Relaxed structures: Sc5Ti3N8

One point defect at a time was put into Sc5Ti3N8: N vacancy (next to 3 Sc and 3 Ti); N vacancy (next to 4 Sc and 2 Ti); Ti-on-Sc antisite (site 3 of 3). The perfect cell has 32 atoms. Its lattice was held, and the atoms relaxed.

Sc5Ti3N8 (R-3m), relaxed in PBEsol:
{"group": "R-3m", "cell": {"a": 6.148, "c": 15.125}, "sites": [["N", "6c", 0, 0, 0.2546], ["N", "18h", 0.007, 0.5035, 0.2535], ["Sc", "3a", 0, 0, 0], ["Sc", "3b", 0, 0, 0.5], ["Sc", "9d", 0, 0.5, 0.5], ["Ti", "9e", 0, 0.5, 0]]}

Sc5Ti3N8 (R-3m), relaxed in r2SCAN+D3(BJ):
{"group": "R-3m", "cell": {"a": 6.167, "c": 15.168}, "sites": [["N", "6c", 0, 0, 0.2545], ["N", "18h", 0.0069, 0.5034, 0.2534], ["Sc", "3a", 0, 0, 0], ["Sc", "3b", 0, 0, 0.5], ["Sc", "9d", 0, 0.5, 0.5], ["Ti", "9e", 0, 0.5, 0]]}

A neutral N vacancy (next to 3 Sc and 3 Ti) in Sc5Ti3N8 (R-3m), 32-atom cell, relaxed in r2SCAN:
{"group": "R3m", "cell": {"a": 6.193, "c": 30.459}, "sites": [["N", "3a", 0, 0, 0.3734], ["N", "3a", 0, 0, 0.6272], ["N", "3a", 0, 0, 0.873], ["N", "9b", 0.0061, 0.5031, 0.3732], ["N", "9b", 0.0084, 0.5042, 0.8729], ["N", "9b", 0.1701, 0.3403, 0.46], ["N", "9b", 0.1703, 0.3407, 0.9601], ["Sc", "3a", 0, 0, 0.0002], ["Sc", "3a", 0, 0, 0.2492], ["Sc", "3a", 0, 0, 0.4995], ["Sc", "3a", 0, 0, 0.7503], ["Sc", "9b", 0.0018, 0.5009, 0.2504], ["Sc", "9b", 0.1703, 0.3405, 0.0822], ["Ti", "9b", 0.0154, 0.5077, 0.5012], ["Ti", "9b", 0.1672, 0.3345, 0.3333]]}

A neutral N vacancy (next to 3 Sc and 3 Ti) in Sc5Ti3N8 (R-3m), 32-atom cell, relaxed in PBEsol:
{"group": "R3m", "cell": {"a": 6.148, "c": 30.249}, "sites": [["N", "3a", 0, 0, 0.3734], ["N", "3a", 0, 0, 0.6273], ["N", "3a", 0, 0, 0.8729], ["N", "9b", 0.0061, 0.503, 0.3733], ["N", "9b", 0.0088, 0.5044, 0.8728], ["N", "9b", 0.1702, 0.3404, 0.46], ["N", "9b", 0.1704, 0.3408, 0.9601], ["Sc", "3a", 0, 0, 0.0002], ["Sc", "3a", 0, 0, 0.2493], ["Sc", "3a", 0, 0, 0.4995], ["Sc", "3a", 0, 0, 0.7503], ["Sc", "9b", 0.0019, 0.5009, 0.2504], ["Sc", "9b", 0.1703, 0.3406, 0.0822], ["Ti", "9b", 0.0155, 0.5077, 0.5013], ["Ti", "9b", 0.1673, 0.3345, 0.3332]]}

A neutral N vacancy (next to 3 Sc and 3 Ti) in Sc5Ti3N8 (R-3m), 32-atom cell, relaxed in r2SCAN+D3(BJ):
{"group": "R3m", "cell": {"a": 6.167, "c": 30.336}, "sites": [["N", "3a", 0, 0, 0.3733], ["N", "3a", 0, 0, 0.6272], ["N", "3a", 0, 0, 0.873], ["N", "9b", 0.0061, 0.5031, 0.3732], ["N", "9b", 0.0084, 0.5042, 0.8729], ["N", "9b", 0.1701, 0.3402, 0.4599], ["N", "9b", 0.1703, 0.3406, 0.9601], ["Sc", "3a", 0, 0, 0.0002], ["Sc", "3a", 0, 0, 0.2492], ["Sc", "3a", 0, 0, 0.4995], ["Sc", "3a", 0, 0, 0.7503], ["Sc", "9b", 0.0018, 0.5009, 0.2503], ["Sc", "9b", 0.1701, 0.3402, 0.0823], ["Ti", "9b", 0.0147, 0.5073, 0.5012], ["Ti", "9b", 0.1671, 0.3343, 0.3333]]}

A neutral N vacancy (next to 4 Sc and 2 Ti) in Sc5Ti3N8 (R-3m), 32-atom cell, relaxed in r2SCAN:
31
Lattice="3.0964 5.363 0 3.0964 -5.363 0 -3.0964 1.7877 -10.1529" pbc="T T T"
Sc 3.093 1.79 -10.151
Ti -1.542 -0.801 -10.099
Ti -0.077 1.736 -10.099
N 0.003 3.574 -8.965
N -0.019 -1.745 -8.944
N -1.538 0.888 -8.936
N 1.502 0.889 -8.944
Sc 1.541 -2.671 -7.608
Sc 0.005 -0.003 -7.597
Sc 3.084 0.001 -7.608
Sc 1.54 2.686 -7.63
N 1.518 -0.877 -6.296
N 0.001 1.751 -6.292
N 3.094 1.789 -6.276
N 1.58 4.487 -6.292
Ti 0.009 -1.787 -5.08
Ti -1.543 0.891 -5.063
Ti 1.552 0.885 -5.08
Sc -0.001 3.576 -5.088
N 1.526 -2.712 -3.857
N 0.004 -0.002 -3.876
N 3.112 0.034 -3.857
N 1.591 2.657 -3.842
Sc 0.055 1.808 -2.584
Sc 3.099 1.786 -2.552
Sc 1.558 4.412 -2.584
Sc 1.558 -0.899 -2.525
N 3.103 -1.792 -1.204
N 1.585 0.91 -1.215
N 3.101 3.535 -1.215
Ti 1.547 2.682 -0.023

A neutral N vacancy (next to 4 Sc and 2 Ti) in Sc5Ti3N8 (R-3m), 32-atom cell, relaxed in PBEsol:
31
Lattice="3.0742 5.3248 0 3.0742 -5.3248 0 -3.0742 1.7749 -10.0831" pbc="T T T"
Sc 3.072 1.776 -10.081
Ti -1.533 -0.796 -10.028
Ti -0.077 1.725 -10.028
N -0.019 -1.732 -8.883
N -1.527 0.882 -8.877
N 1.491 0.882 -8.883
N 0.005 3.547 -8.907
Sc 1.53 -2.651 -7.555
Sc 3.061 0 -7.555
Sc 1.529 2.667 -7.577
Sc 0.004 -0.002 -7.546
N 1.507 -0.87 -6.251
N 0.001 1.738 -6.247
N 3.072 1.776 -6.232
N 1.569 4.455 -6.247
Sc -0.001 3.55 -5.052
Ti 0.01 -1.774 -5.047
Ti -1.531 0.884 -5.029
Ti 1.541 0.878 -5.047
N 1.515 -2.693 -3.83
N 0.003 -0.002 -3.849
N 3.09 0.034 -3.83
N 1.58 2.637 -3.814
Sc 0.054 1.794 -2.567
Sc 1.548 4.381 -2.567
Sc 1.547 -0.893 -2.508
Sc 3.076 1.774 -2.536
N 3.08 -1.778 -1.195
N 1.574 0.904 -1.207
N 3.078 3.51 -1.207
Ti 1.535 2.664 -0.024

A neutral N vacancy (next to 4 Sc and 2 Ti) in Sc5Ti3N8 (R-3m), 32-atom cell, relaxed in r2SCAN+D3(BJ):
31
Lattice="3.0836 5.341 0 3.0836 -5.341 0 -3.0836 1.7803 -10.112" pbc="T T T"
Ti -1.536 -0.8 -10.061
Ti -0.075 1.73 -10.061
N -0.018 -1.738 -8.908
N -1.533 0.885 -8.9
N 1.496 0.885 -8.908
N 0.003 3.559 -8.929
Sc 1.535 -2.66 -7.579
Sc 0.004 -0.002 -7.568
Sc 3.071 0 -7.579
Sc 1.534 2.675 -7.599
N 1.512 -0.873 -6.27
N 0.001 1.744 -6.266
N 3.082 1.782 -6.251
N 1.573 4.468 -6.266
Ti 0.009 -1.78 -5.059
Ti 1.546 0.882 -5.059
Sc -0.001 3.561 -5.067
Ti -1.536 0.887 -5.043
N 0.004 -0.002 -3.859
N 1.52 -2.701 -3.841
N 3.099 0.034 -3.841
N 1.585 2.645 -3.826
Sc 0.053 1.8 -2.571
Sc 1.551 4.395 -2.571
Sc 1.552 -0.896 -2.515
Sc 3.089 1.777 -2.539
N 3.09 -1.784 -1.201
N 1.578 0.906 -1.211
N 3.088 3.521 -1.211
Sc 6.161 0.003 0
Ti 1.539 2.672 -0.023

A neutral Ti-on-Sc antisite (site 3 of 3) in Sc5Ti3N8 (R-3m), 32-atom cell, relaxed in r2SCAN:
{"group": "C2/m", "cell": {"a": 10.726, "b": 6.193, "c": 10.764, "beta": 109.4}, "sites": [["N", "4i", 0.1196, 0, 0.369], ["N", "4i", 0.1199, 0.5, 0.8705], ["N", "4i", 0.1205, 0, 0.8714], ["N", "4i", 0.1231, 0.5, 0.3675], ["N", "8j", 0.1222, 0.2496, 0.1268], ["N", "8j", 0.1255, 0.2443, 0.6308], ["Sc", "2b", 0, 0.5, 0], ["Sc", "2c", 0, 0, 0.5], ["Sc", "2d", 0, 0.5, 0.5], ["Sc", "4e", 0.25, 0.25, 0], ["Sc", "4f", 0.25, 0.25, 0.5], ["Sc", "4i", 0.2495, 0, 0.2487], ["Ti", "2a", 0, 0, 0], ["Ti", "4i", 0.2495, 0.5, 0.2491], ["Ti", "8j", 0.0001, 0.2482, 0.7521]]}

A neutral Ti-on-Sc antisite (site 3 of 3) in Sc5Ti3N8 (R-3m), 32-atom cell, relaxed in PBEsol:
{"group": "C2/m", "cell": {"a": 10.65, "b": 6.148, "c": 10.69, "beta": 109.4}, "sites": [["N", "4i", 0.1195, 0, 0.369], ["N", "4i", 0.1199, 0.5, 0.8704], ["N", "4i", 0.1204, 0, 0.8715], ["N", "4i", 0.1229, 0.5, 0.3672], ["N", "8j", 0.1222, 0.2495, 0.1267], ["N", "8j", 0.1255, 0.2441, 0.631], ["Sc", "2b", 0, 0.5, 0], ["Sc", "2c", 0, 0, 0.5], ["Sc", "2d", 0, 0.5, 0.5], ["Sc", "4e", 0.25, 0.25, 0], ["Sc", "4f", 0.25, 0.25, 0.5], ["Sc", "4i", 0.2494, 0, 0.2487], ["Ti", "2a", 0, 0, 0], ["Ti", "4i", 0.2495, 0.5, 0.2488], ["Ti", "8j", 0.0002, 0.2485, 0.7518]]}

A neutral Ti-on-Sc antisite (site 3 of 3) in Sc5Ti3N8 (R-3m), 32-atom cell, relaxed in r2SCAN+D3(BJ):
{"group": "C2/m", "cell": {"a": 10.682, "b": 6.167, "c": 10.721, "beta": 109.4}, "sites": [["N", "4i", 0.1196, 0, 0.369], ["N", "4i", 0.1199, 0.5, 0.8705], ["N", "4i", 0.1205, 0, 0.8715], ["N", "4i", 0.123, 0.5, 0.3674], ["N", "8j", 0.1223, 0.2496, 0.1268], ["N", "8j", 0.1254, 0.2443, 0.6308], ["Sc", "2b", 0, 0.5, 0], ["Sc", "2c", 0, 0, 0.5], ["Sc", "2d", 0, 0.5, 0.5], ["Sc", "4e", 0.25, 0.25, 0], ["Sc", "4f", 0.25, 0.25, 0.5], ["Sc", "4i", 0.2495, 0, 0.2488], ["Ti", "2a", 0, 0, 0], ["Ti", "4i", 0.2495, 0.5, 0.249], ["Ti", "8j", 0.0001, 0.2484, 0.7519]]}
